Relaxed structures: ZrTiPdIn

Films of ZrTiPdIn with (110) faces were cut to different thicknesses. Each has the bulk's composition, and bare surfaces. Indices refer to the conventional cell of the ordered crystal (P4mm). The in-plane lattice was held at the bulk's, and all atoms relaxed.

ZrTiPdIn (P4mm), relaxed in r2SCAN+SOC:
{"group": "P4mm", "cell": {"a": 3.054, "c": 7.989}, "sites": [["In", "1b", 0.5, 0.5, 0.2853], ["Pd", "1b", 0.5, 0.5, 0.7479], ["Ti", "1a", 0, 0, 0.5452], ["Zr", "1a", 0, 0, 0.9998]]}

The (110) surface of ZrTiPdIn (P4mm), 6.4 Å film, relaxed in r2SCAN:
12
Lattice="7.991 0 0 0 4.3186 0 0 0 17.2582" pbc="T T F"
In 5.705 0 6.283
Zr 0.114 2.159 6.492
Pd 1.986 0 6.67
Ti 3.57 2.159 6.684
Ti 3.763 0 8.629
Zr 7.888 0 8.629
Pd 1.898 2.159 8.629
In 5.777 2.159 8.629
Pd 1.986 0 10.588
Ti 3.57 2.159 10.574
Zr 0.114 2.159 10.766
In 5.705 0 10.975

The (110) surface of ZrTiPdIn (P4mm), 6.4 Å film, relaxed in PBEsol:
12
Lattice="7.9866 0 0 0 4.2578 0 0 0 17.2582" pbc="T T F"
In 5.709 0 6.307
Zr 0.116 2.129 6.513
Pd 1.977 0 6.692
Ti 3.569 2.129 6.716
Ti 3.765 0 8.629
Zr 7.883 0 8.629
Pd 1.882 2.129 8.629
In 5.779 2.129 8.629
Ti 3.569 2.129 10.542
Pd 1.977 0 10.566
Zr 0.116 2.129 10.745
In 5.709 0 10.951

The (110) surface of ZrTiPdIn (P4mm), 6.4 Å film, relaxed in r2SCAN+SOC:
12
Lattice="7.9893 0 0 0 4.3185 0 0 0 17.2582" pbc="T T F"
In 5.704 0 6.285
Zr 0.113 2.159 6.49
Pd 1.985 0 6.673
Ti 3.569 2.159 6.684
Ti 3.763 0 8.629
Zr 7.887 0 8.629
Pd 1.898 2.159 8.629
In 5.777 2.159 8.629
Pd 1.985 0 10.585
Ti 3.569 2.159 10.574
Zr 0.113 2.159 10.768
In 5.704 0 10.973

The (110) surface of ZrTiPdIn (P4mm), 8.5 Å film, relaxed in r2SCAN:
16
Lattice="7.991 0 0 0 4.3186 0 0 0 19.3872" pbc="T T F"
In 5.685 0 6.265
Zr 0.126 2.159 6.406
Ti 3.506 2.159 6.635
Pd 1.986 0 6.708
In 5.772 2.159 8.505
Zr 7.93 0 8.598
Ti 3.743 0 8.673
Pd 1.965 2.159 8.664
Pd 1.965 0 10.724
Ti 3.743 2.159 10.714
Zr 7.93 2.159 10.789
In 5.772 0 10.882
Pd 1.986 2.159 12.679
Ti 3.506 0 12.752
Zr 0.126 0 12.981
In 5.685 2.159 13.122

The (110) surface of ZrTiPdIn (P4mm), 8.5 Å film, relaxed in PBEsol:
16
Lattice="7.9866 0 0 0 4.2578 0 0 0 19.3872" pbc="T T F"
In 5.694 0 6.297
Zr 0.14 2.129 6.448
Ti 3.5 2.129 6.668
Pd 1.984 0 6.758
In 5.767 2.129 8.509
Zr 7.913 0 8.617
Ti 3.751 0 8.69
Pd 1.948 2.129 8.69
Pd 1.948 0 10.698
Ti 3.751 2.129 10.697
Zr 7.913 2.129 10.771
In 5.767 0 10.878
Pd 1.984 2.129 12.629
Ti 3.5 0 12.72
Zr 0.14 0 12.939
In 5.694 2.129 13.09

The (110) surface of ZrTiPdIn (P4mm), 8.5 Å film, relaxed in r2SCAN+SOC:
16
Lattice="7.9893 0 0 0 4.3185 0 0 0 19.3872" pbc="T T F"
In 5.684 0 6.268
Zr 0.126 2.159 6.407
Ti 3.506 2.159 6.633
Pd 1.986 0 6.711
In 5.77 2.159 8.504
Zr 7.927 0 8.599
Ti 3.743 0 8.673
Pd 1.966 2.159 8.664
Pd 1.966 0 10.723
Ti 3.743 2.159 10.714
Zr 7.927 2.159 10.788
In 5.77 0 10.883
Pd 1.986 2.159 12.676
Ti 3.506 0 12.755
Zr 0.126 0 12.98
In 5.684 2.159 13.12

The (110) surface of ZrTiPdIn (P4mm), 10.6 Å film, relaxed in r2SCAN:
20
Lattice="7.991 0 0 0 4.3186 0 0 0 21.5163" pbc="T T F"
In 5.693 0 6.243
Zr 0.119 2.159 6.455
Ti 3.539 2.159 6.617
Pd 1.981 0 6.698
In 5.746 2.159 8.514
Ti 3.725 0 8.614
Zr 7.917 0 8.578
Pd 1.987 2.159 8.673
Pd 1.983 0 10.758
In 5.73 0 10.758
Ti 3.674 2.159 10.758
Zr 7.979 2.159 10.758
Pd 1.987 2.159 12.844
Ti 3.725 0 12.902
Zr 7.917 0 12.939
In 5.746 2.159 13.003
Pd 1.981 0 14.818
Ti 3.539 2.159 14.9
Zr 0.119 2.159 15.061
In 5.693 0 15.274

The (110) surface of ZrTiPdIn (P4mm), 10.6 Å film, relaxed in PBEsol:
20
Lattice="7.9866 0 0 0 4.2578 0 0 0 21.5163" pbc="T T F"
In 5.698 0 6.29
Zr 0.132 2.129 6.5
Ti 3.533 2.129 6.663
Pd 1.977 0 6.751
In 5.747 2.129 8.53
Zr 7.913 0 8.605
Ti 3.724 0 8.65
Pd 1.967 2.129 8.706
Pd 1.972 0 10.758
In 5.733 0 10.758
Ti 3.677 2.129 10.758
Zr 7.97 2.129 10.758
Pd 1.967 2.129 12.81
Ti 3.724 0 12.866
Zr 7.913 0 12.911
In 5.747 2.129 12.986
Pd 1.977 0 14.766
Ti 3.533 2.129 14.853
Zr 0.132 2.129 15.016
In 5.698 0 15.226

The (110) surface of ZrTiPdIn (P4mm), 10.6 Å film, relaxed in r2SCAN+SOC:
20
Lattice="7.9893 0 0 0 4.3185 0 0 0 21.5163" pbc="T T F"
In 5.691 0 6.245
Zr 0.117 2.159 6.45
Ti 3.537 2.159 6.616
Pd 1.981 0 6.7
In 5.746 2.159 8.513
Ti 3.724 0 8.616
Zr 7.917 0 8.577
Pd 1.987 2.159 8.673
Pd 1.983 0 10.758
In 5.731 0 10.758
Ti 3.674 2.159 10.758
Zr 7.978 2.159 10.758
Pd 1.987 2.159 12.843
Ti 3.724 0 12.901
Zr 7.917 0 12.939
In 5.746 2.159 13.003
Pd 1.981 0 14.816
Ti 3.537 2.159 14.9
Zr 0.117 2.159 15.066
In 5.691 0 15.272

The (110) surface of ZrTiPdIn (P4mm), 12.8 Å film, relaxed in r2SCAN:
24
Lattice="7.991 0 0 0 4.3186 0 0 0 23.6454" pbc="T T F"
In 5.694 0 6.238
Zr 0.117 2.159 6.44
Ti 3.531 2.159 6.606
Pd 1.98 0 6.67
In 5.747 2.159 8.495
Ti 3.722 0 8.603
Zr 7.924 0 8.582
Pd 1.985 2.159 8.661
Ti 3.659 2.159 10.699
Zr 7.984 2.159 10.726
Pd 2.006 0 10.772
In 5.718 0 10.758
Ti 3.659 0 12.946
Zr 7.984 0 12.92
Pd 2.006 2.159 12.873
In 5.718 2.159 12.888
Pd 1.985 0 14.985
Ti 3.722 2.159 15.042
In 5.747 0 15.15
Zr 7.924 2.159 15.064
Ti 3.531 0 17.039
Pd 1.98 2.159 16.976
Zr 0.117 0 17.205
In 5.694 2.159 17.407

The (110) surface of ZrTiPdIn (P4mm), 12.8 Å film, relaxed in PBEsol:
24
Lattice="7.9866 0 0 0 4.2578 0 0 0 23.6454" pbc="T T F"
In 5.7 0 6.305
Zr 0.132 2.129 6.507
Pd 1.977 0 6.738
Ti 3.524 2.129 6.67
In 5.746 2.129 8.53
Zr 7.921 0 8.625
Ti 3.721 0 8.655
Pd 1.966 2.129 8.713
Ti 3.664 2.129 10.723
Zr 7.977 2.129 10.74
Pd 1.989 0 10.784
In 5.722 0 10.768
Ti 3.664 0 12.923
Zr 7.977 0 12.905
Pd 1.989 2.129 12.861
In 5.722 2.129 12.877
Pd 1.966 0 14.933
Ti 3.721 2.129 14.991
Zr 7.921 2.129 15.02
In 5.746 0 15.116
Pd 1.977 2.129 16.907
Ti 3.524 0 16.975
Zr 0.132 0 17.138
In 5.7 2.129 17.341

The (110) surface of ZrTiPdIn (P4mm), 12.8 Å film, relaxed in r2SCAN+SOC:
24
Lattice="7.9893 0 0 0 4.3185 0 0 0 23.6454" pbc="T T F"
In 5.693 0 6.24
Zr 0.116 2.159 6.439
Ti 3.53 2.159 6.605
Pd 1.979 0 6.672
In 5.747 2.159 8.495
Ti 3.722 0 8.603
Zr 7.922 0 8.583
Pd 1.983 2.159 8.661
Ti 3.659 2.159 10.699
Zr 7.982 2.159 10.727
Pd 2.008 0 10.772
In 5.717 0 10.758
Ti 3.659 0 12.946
Zr 7.982 0 12.918
Pd 2.008 2.159 12.873
In 5.717 2.159 12.887
Pd 1.983 0 14.985
Ti 3.722 2.159 15.042
Zr 7.922 2.159 15.063
In 5.747 0 15.15
Ti 3.53 0 17.041
Pd 1.979 2.159 16.974
Zr 0.116 0 17.206
In 5.693 2.159 17.405
